Relaxed structures: HfNb3Si4

Hydrostatic pressure was applied to HfNb3Si4. The atoms and the lattice relaxed at each pressure.

HfNb3Si4 (Pmmm), at 4 GPa, relaxed in PBEsol (VASP):
{"group": "Pmmm", "cell": {"a": 3.571, "b": 4.589, "c": 7.533}, "sites": [["Hf", "1e", 0, 0.5, 0], ["Nb", "1b", 0.5, 0, 0], ["Nb", "1d", 0.5, 0, 0.5], ["Nb", "1g", 0, 0.5, 0.5], ["Si", "2q", 0, 0, 0.2519], ["Si", "2t", 0.5, 0.5, 0.2547]]}

HfNb3Si4 (Pmmm), at 8 GPa, relaxed in PBEsol (VASP):
{"group": "Pmmm", "cell": {"a": 3.552, "b": 4.54, "c": 7.492}, "sites": [["Hf", "1e", 0, 0.5, 0], ["Nb", "1b", 0.5, 0, 0], ["Nb", "1d", 0.5, 0, 0.5], ["Nb", "1g", 0, 0.5, 0.5], ["Si", "2q", 0, 0, 0.2519], ["Si", "2t", 0.5, 0.5, 0.2545]]}

HfNb3Si4 (Pmmm), at 12 GPa, relaxed in PBEsol (VASP):
{"group": "Pmmm", "cell": {"a": 3.536, "b": 4.491, "c": 7.456}, "sites": [["Hf", "1e", 0, 0.5, 0], ["Nb", "1b", 0.5, 0, 0], ["Nb", "1d", 0.5, 0, 0.5], ["Nb", "1g", 0, 0.5, 0.5], ["Si", "2q", 0, 0, 0.2519], ["Si", "2t", 0.5, 0.5, 0.2543]]}

HfNb3Si4 (Pmmm), at 16 GPa, relaxed in PBEsol (VASP):
{"group": "Pmmm", "cell": {"a": 3.522, "b": 4.444, "c": 7.423}, "sites": [["Hf", "1e", 0, 0.5, 0], ["Nb", "1b", 0.5, 0, 0], ["Nb", "1d", 0.5, 0, 0.5], ["Nb", "1g", 0, 0.5, 0.5], ["Si", "2q", 0, 0, 0.2519], ["Si", "2t", 0.5, 0.5, 0.2542]]}
